Relaxed structures: ScTaFe3Pt3

One point defect at a time was put into strained ScTaFe3Pt3: Fe vacancy (next to 4 Fe, 4 Pt and 4 Ta); Fe-on-Pt antisite (next to 4 Fe, 4 Pt and 4 Sc). The perfect cell has 32 atoms. Its lattice was held, and the atoms relaxed.

ScTaFe3Pt3 (P-4m2), under -1% of biaxial strain in the (001) plane, spin-polarized, relaxed in PBE:
{"group": "P-4m2", "cell": {"a": 3.809, "c": 8.024}, "sites": [["Fe", "1c", 0.5, 0.5, 0.5], ["Fe", "2g", 0, 0.5, 0.266], ["Pt", "1b", 0.5, 0.5, 0], ["Pt", "2g", 0, 0.5, 0.7393], ["Sc", "1a", 0, 0, 0], ["Ta", "1d", 0, 0, 0.5]]}

A neutral Fe vacancy (next to 4 Fe, 4 Pt and 4 Ta) in ScTaFe3Pt3 (P-4m2), under -1% of biaxial strain in the (001) plane, 32-atom cell, spin-polarized, relaxed in PBE:
{"group": "I-4m2", "cell": {"a": 7.619, "c": 16.047}, "sites": [["Fe", "2d", 0, 0.5, 0.75], ["Fe", "4e", 0, 0, 0.2517], ["Fe", "8i", 0, 0.2502, 0.8662], ["Fe", "8i", 0, 0.2502, 0.3681], ["Pt", "2a", 0, 0, 0], ["Pt", "2b", 0, 0, 0.5], ["Pt", "4f", 0, 0.5, 0.0019], ["Pt", "8i", 0, 0.2509, 0.6302], ["Pt", "8i", 0, 0.2522, 0.132], ["Sc", "8g", 0.25, 0.25, 0.5], ["Ta", "8h", 0.2496, 0.2504, 0.75]]}

A neutral Fe-on-Pt antisite (next to 4 Fe, 4 Pt and 4 Sc) in ScTaFe3Pt3 (P-4m2), under -1% of biaxial strain in the (001) plane, 32-atom cell, spin-polarized, relaxed in PBE:
{"group": "I-4m2", "cell": {"a": 7.619, "c": 16.047}, "sites": [["Fe", "2a", 0, 0, 0], ["Fe", "2c", 0, 0.5, 0.25], ["Fe", "2d", 0, 0.5, 0.75], ["Fe", "4e", 0, 0, 0.2476], ["Fe", "8i", 0, 0.2524, 0.868], ["Fe", "8i", 0, 0.2526, 0.3674], ["Pt", "2b", 0, 0, 0.5], ["Pt", "4f", 0, 0.5, 0.5006], ["Pt", "8i", 0, 0.2465, 0.1282], ["Pt", "8i", 0, 0.2485, 0.6307], ["Sc", "8g", 0.2482, 0.2482, 0], ["Ta", "8h", 0.248, 0.252, 0.25]]}
